Relaxed structures: Li2Cu2SeTe

In Li2Cu2SeTe, one Te atom in 4 was replaced by As, Br or Bi. All runs used one cell of 24 atoms, in which the atoms and the lattice relaxed.

Li2Cu2SeTe (P4mm), relaxed in PBEsol (GPAW):
{"group": "P4mm", "cell": {"a": 3.998, "c": 6.407}, "sites": [["Cu", "2c", 0, 0.5, 0.4875], ["Li", "1a", 0, 0, 0.828], ["Li", "1b", 0.5, 0.5, 0.1914], ["Se", "1a", 0, 0, 0.2494], ["Te", "1b", 0.5, 0.5, 0.7562]]}

As substituting for Te in Li2Cu2SeTe (P4mm), 1 in 4, relaxed in r2SCAN (VASP):
{"group": "I4mm", "cell": {"a": 7.959, "c": 12.885}, "sites": [["As", "2a", 0, 0, 0.6281], ["Cu", "8d", 0, 0.2342, 0.7497], ["Cu", "8d", 0, 0.2422, 0.2576], ["Li", "2a", 0, 0, 0.4225], ["Li", "2a", 0, 0, 0.9053], ["Li", "4b", 0, 0.5, 0.4055], ["Li", "8c", 0.2416, 0.2416, 0.582], ["Se", "8c", 0.2497, 0.2497, 0.376], ["Te", "2a", 0, 0, 0.1177], ["Te", "4b", 0, 0.5, 0.1271]]}

As substituting for Te in Li2Cu2SeTe (P4mm), 1 in 4, relaxed in PBEsol (GPAW):
{"group": "I4mm", "cell": {"a": 7.903, "c": 12.781}, "sites": [["As", "2a", 0, 0, 0.6284], ["Cu", "8d", 0, 0.2376, 0.7508], ["Cu", "8d", 0, 0.2438, 0.2565], ["Li", "2a", 0, 0, 0.4208], ["Li", "2a", 0, 0, 0.9031], ["Li", "4b", 0, 0.5, 0.4033], ["Li", "8c", 0.2408, 0.2408, 0.585], ["Se", "8c", 0.2495, 0.2495, 0.3764], ["Te", "2a", 0, 0, 0.1168], ["Te", "4b", 0, 0.5, 0.125]]}

Br substituting for Te in Li2Cu2SeTe (P4mm), 1 in 4, relaxed in r2SCAN (VASP):
{"group": "I4mm", "cell": {"a": 7.863, "c": 13.572}, "sites": [["Br", "2a", 0, 0, 0.5693], ["Cu", "8d", 0, 0.2339, 0.7667], ["Cu", "8d", 0, 0.2426, 0.2564], ["Li", "2a", 0, 0, 0.3936], ["Li", "2a", 0, 0, 0.9111], ["Li", "4b", 0, 0.5, 0.412], ["Li", "8c", 0.24, 0.24, 0.5796], ["Se", "8c", 0.2471, 0.2471, 0.3762], ["Te", "2a", 0, 0, 0.119], ["Te", "4b", 0, 0.5, 0.1337]]}

Br substituting for Te in Li2Cu2SeTe (P4mm), 1 in 4, relaxed in PBEsol (GPAW):
{"group": "I4mm", "cell": {"a": 7.823, "c": 13.355}, "sites": [["Br", "2a", 0, 0, 0.5716], ["Cu", "8d", 0, 0.2391, 0.7636], ["Cu", "8d", 0, 0.2463, 0.2563], ["Li", "2a", 0, 0, 0.3916], ["Li", "2a", 0, 0, 0.9089], ["Li", "4b", 0, 0.5, 0.4105], ["Li", "8c", 0.2411, 0.2411, 0.5855], ["Se", "8c", 0.2481, 0.2481, 0.3762], ["Te", "2a", 0, 0, 0.1198], ["Te", "4b", 0, 0.5, 0.1305]]}

Bi substituting for Te in Li2Cu2SeTe (P4mm), 1 in 4, relaxed in r2SCAN (VASP):
{"group": "I4mm", "cell": {"a": 8.018, "c": 13.088}, "sites": [["Bi", "2a", 0, 0, 0.6132], ["Cu", "8d", 0, 0.24, 0.7551], ["Cu", "8d", 0, 0.2496, 0.259], ["Li", "2a", 0, 0, 0.4022], ["Li", "2a", 0, 0, 0.9049], ["Li", "4b", 0, 0.5, 0.4099], ["Li", "8c", 0.2462, 0.2462, 0.0805], ["Se", "8c", 0.2498, 0.2498, 0.3755], ["Te", "2a", 0, 0, 0.1238], ["Te", "4b", 0, 0.5, 0.1279]]}

Bi substituting for Te in Li2Cu2SeTe (P4mm), 1 in 4, relaxed in PBEsol (GPAW):
{"group": "I4mm", "cell": {"a": 7.969, "c": 12.947}, "sites": [["Bi", "2a", 0, 0, 0.6124], ["Cu", "8d", 0, 0.2428, 0.7552], ["Cu", "8d", 0, 0.2513, 0.2583], ["Li", "2a", 0, 0, 0.4001], ["Li", "2a", 0, 0, 0.9035], ["Li", "4b", 0, 0.5, 0.4062], ["Li", "8c", 0.2463, 0.2463, 0.0849], ["Se", "8c", 0.2498, 0.2498, 0.3758], ["Te", "2a", 0, 0, 0.1238], ["Te", "4b", 0, 0.5, 0.1255]]}
